Relaxed structures: ZnCO3

Biaxial strain was applied to ZnCO3 in the (10-10) plane. Positive strain is tensile. The atoms and the rest of the lattice relaxed, so that the only stress is the imposed one.

ZnCO3 (R-3c), -3% biaxial strain in the (10-10) plane, relaxed in PBE (GPAW):
{"group": "C2/c", "cell": {"a": 8.354, "b": 4.569, "c": 5.639, "beta": 119.06}, "sites": [["C", "4e", 0, 0.2494, 0.75], ["O", "4e", 0, 0.4681, 0.25], ["O", "8f", 0.1356, 0.1106, 0.7521], ["Zn", "4d", 0.25, 0.25, 0.5]]}

ZnCO3 (R-3c), -1.5% biaxial strain in the (10-10) plane, relaxed in PBE (GPAW):
{"group": "C2/c", "cell": {"a": 8.251, "b": 4.64, "c": 5.703, "beta": 118.62}, "sites": [["C", "4e", 0, 0.2493, 0.75], ["O", "4e", 0, 0.4719, 0.25], ["O", "8f", 0.1367, 0.1111, 0.7513], ["Zn", "4d", 0.25, 0.25, 0.5]]}

ZnCO3 (R-3c), +1.5% biaxial strain in the (10-10) plane, relaxed in PBE (GPAW):
{"group": "C2/c", "cell": {"a": 8.064, "b": 4.781, "c": 5.819, "beta": 117.57}, "sites": [["C", "4e", 0, 0.2518, 0.75], ["O", "4e", 0, 0.4768, 0.25], ["O", "8f", 0.1381, 0.115, 0.7479], ["Zn", "4d", 0.25, 0.25, 0.5]]}

ZnCO3 (R-3c), +3% biaxial strain in the (10-10) plane, relaxed in PBE (GPAW):
{"group": "C2/c", "cell": {"a": 7.982, "b": 4.852, "c": 5.869, "beta": 116.88}, "sites": [["C", "4e", 0, 0.2549, 0.75], ["O", "4e", 0, 0.4774, 0.25], ["O", "8f", 0.1382, 0.1189, 0.7447], ["Zn", "4d", 0.25, 0.25, 0.5]]}

ZnCO3 (R-3c), +3% biaxial strain in the (10-10) plane, other dimensions held, relaxed in PBE (GPAW):
{"group": "C2/c", "cell": {"a": 8.157, "b": 4.852, "c": 5.898, "beta": 117.44}, "sites": [["C", "4e", 0, 0.254, 0.75], ["O", "4e", 0, 0.4777, 0.25], ["O", "8f", 0.1364, 0.1188, 0.7463], ["Zn", "4d", 0.25, 0.25, 0.5]]}
